HfTi2Mn8Zn (P3m1)

The starting structure is a calculated one, made by putting other elements into a structure from the Materials Project or the Crystallography Open Database and relaxing it with the learned potential PET-OMat.

How was it computed?
Our DFT code relaxed the cell in r2SCAN, with our DFT code's soft PAW datasets, plane waves to 500 eV, Gaussian smearing of 0.1 eV. A copy was also relaxed with PBEsol (our DFT code), the machine-learned potential PET-OMat-S and the hybrid HSE06 (our DFT code).

Computing times, on virtual CPUs of a shared AMD EPYC server
Method | k-points | One run
r2SCAN (our DFT code) | 8×8×4 | 1.7 min on 1 CPU
r2SCAN (VASP) | 8×8×4 | not given
PBEsol (our DFT code) | 8×8×4 | 30 s on 2 CPUs
r2SCAN (our DFT code, second run) | 8×8×4 | 76 s on 1 CPU
HSE06 (our DFT code) | 8×8×4 | 1.9 min on 8 CPUs
PET-OMat-S | n/a | under 1 s on 1 CPU
One run is the wall time to compute the 12-atom cell from scratch, at fixed geometry with those k-points, plus any analysis of its bands, orbitals and charges, which differs between methods.

The properties listed below are for a state with no moment on Mn. The formation energy's elemental references include antiferromagnetic fcc Mn. HSE06 tends to make a metal's bands too wide and its moments too large, so a GGA is often nearer to measurement. The density of states is a broadened average over interpolated bands, and can be 20% or more from the value at the Fermi level itself. A review of the runs doubts the formation energy from r2SCAN (our DFT code) and r2SCAN (our DFT code, second run), as a missing or small moment may come from starting with too little spin, or none.

What does the calculation predict?
Formation energy (eV/atom): r2SCAN gives 0.094, PBEsol gives −0.231, PET-OMat-S gives −0.222
Bulk modulus (GPa): PBEsol gives 229, PET-OMat-S gives 172
Density of states within 0.4 eV of E_F (states/eV per atom): r2SCAN gives 1.06, PBEsol gives 1.14, HSE06 gives 0.66
Shear modulus (GPa): PBEsol gives 74, PET-OMat-S gives 60

What is known of its stability?
At 0 K, PBEsol finds no imaginary vibration at the zone centre. In r2SCAN it is unstable against its elements.

Where are the atoms?
Trigonal, P3m1 (No. 156), with a = 4.720 Å, c = 7.787 Å
Ti 1a (0, 0, 0.380), 1b (1/3, 2/3, 0.860)
Mn 1c (2/3, 1/3, 0.436), 1c (2/3, 1/3, 0.939), 3d (0.0142, 0.5071, 0.191), 3d (0.3226, 0.1613, 0.682)
Zn 1b (1/3, 2/3, 0.500)
Hf 1a (0, 0, 0.999)